Relaxed structures: Co2Ni3Si10

Shear strain was applied to Co2Ni3Si10 between [100] and [001]. The strain is the decrease of the right angle between them, in hundredths of a radian. Indices refer to the conventional cell of the ordered crystal (Immm). On the cubic axes of the simpler crystal in which Co and Ni aren't told apart, [001] is of the type <110> and [100] is of the type <110>. Only the atoms relaxed in the strained cells.

Co2Ni3Si10 (Immm), relaxed in PBE (VASP):
{"group": "Immm", "cell": {"a": 3.814, "b": 5.383, "c": 19.051}, "sites": [["Co", "4i", 0, 0, 0.1006], ["Ni", "2c", 0, 0, 0.5], ["Ni", "4i", 0, 0, 0.2999], ["Si", "4g", 0, 0.2455, 0], ["Si", "8l", 0, 0.249, 0.199], ["Si", "8l", 0, 0.2538, 0.4005]]}

Co2Ni3Si10 (Immm), +0.75% shear strain between [100] and [001], relaxed in PBE (VASP):
{"group": "C2/m", "cell": {"a": 19.4, "b": 5.383, "c": 3.814, "beta": 100.91}, "sites": [["Co", "4i", 0.1006, 0, 0.1002], ["Ni", "2d", 0, 0.5, 0.5], ["Ni", "4i", 0.2001, 0.5, 0.6992], ["Si", "4g", 0, 0.2455, 0], ["Si", "8j", 0.0995, 0.2462, 0.5991], ["Si", "8j", 0.199, 0.249, 0.1982]]}

Co2Ni3Si10 (Immm), +1.5% shear strain between [100] and [001], relaxed in PBE (VASP):
{"group": "C2/m", "cell": {"a": 19.372, "b": 5.383, "c": 3.814, "beta": 100.49}, "sites": [["Co", "4i", 0.1006, 0, 0.1001], ["Ni", "2d", 0, 0.5, 0.5], ["Ni", "4i", 0.2001, 0.5, 0.6987], ["Si", "4g", 0, 0.2455, 0], ["Si", "8j", 0.0995, 0.2462, 0.599], ["Si", "8j", 0.199, 0.249, 0.1978]]}

Co2Ni3Si10 (Immm), +2.25% shear strain between [100] and [001], relaxed in PBE (VASP):
{"group": "C2/m", "cell": {"a": 19.345, "b": 5.383, "c": 3.814, "beta": 100.08}, "sites": [["Co", "4i", 0.1006, 0, 0.0998], ["Ni", "2d", 0, 0.5, 0.5], ["Ni", "4i", 0.2001, 0.5, 0.698], ["Si", "4g", 0, 0.2455, 0], ["Si", "8j", 0.0995, 0.2462, 0.5988], ["Si", "8j", 0.199, 0.2489, 0.1972]]}
